InSbS2 (R3m)

InSbS2 was derived from InBiS2 (R3m) by replacing Bi by Sb.

The geometry is from r2SCAN+rVV10 (our DFT code, 500 eV cutoff) under symmetry constraints. Single-point runs followed with the hybrid HSE06 (our DFT code) and the hybrid r2SCAN50 (VASP). Values from rVV10 (our DFT code) follow a separate relaxation.

Computing times, on virtual CPUs of a shared Intel Xeon server
Method | k-points | One run
r2SCAN+rVV10 (our DFT code) | 9×9×9 | 2.9 min on 1 CPU
r2SCAN+rVV10 (VASP) | 9×9×9 | not given
rVV10 (our DFT code) | 9×9×9 | 1.9 min on 1 CPU
r2SCAN-L (VASP) | 9×9×9 | not given
r2SCAN (VASP) | 9×9×9 | not given
r2SCAN50 (VASP) | 4×4×4 | not given
HSE06 (our DFT code) | 4×4×4 | 94 s on 1 CPU
One run is the wall time to compute the 4-atom cell from scratch, at fixed geometry with those k-points, plus any analysis of its bands, orbitals and charges, which differs between methods. Semilocal runs correct the energies, forces and stresses of r2SCAN50 (VASP) and HSE06 (our DFT code) for a coarse k-mesh, and a single run's time leaves them out.

The r2SCAN50 k-mesh misses a band edge, which was reached by a step of 0.12 eV along the r2SCAN+rVV10 bands. Spin-orbit coupling is left out of the properties listed below, though the crystal holds Sb. The formation energy's elemental references include the S8 molecule. r2SCAN50 is a global hybrid on r2SCAN. r2SCAN50 typically makes a semiconductor's gap 2.2 eV too wide. The HSE06 k-mesh is coarse, which can put its gap about 0.05 eV off.

The crystal is trigonal (R3m). Its primitive cell in extended XYZ format, in Å:
4
Lattice="-3.9004 0 0 -1.9502 3.378 0.0005 1.9502 -1.1247 -7.7723" pbc="T T T"
S -1.95 1.126 -1.446
S -1.95 1.127 -6.004
In 0 0.001 -4.219
Sb -3.9 2.254 -7.769

In has 3 S at 2.87 Å; Sb has 6 S at 2.68 to 2.86 Å.

Property | r2SCAN+rVV10 | HSE06 | rVV10 | r2SCAN50
Band gap (eV) | 0.57 | 0.74 | 0.49 | 2.26
Formation energy (eV/atom) | −0.348 | n/a | −0.400 | n/a
Volume per atom (Å³) | 25.60 | n/a | 26.58 | n/a
Harmonic-mean electron mass (m_e) | 0.288 | 0.291 | n/a | n/a
Harmonic-mean hole mass (m_e) | 0.47 | 0.50 | 0.29 | n/a
Highest TO phonon at Γ (cm⁻¹) | n/a | n/a | 229 | n/a

In r2SCAN+rVV10 the gap is indirect; the conduction edge is mainly In p and Sb p.

At 0 K, rVV10 finds no imaginary vibration at the zone centre.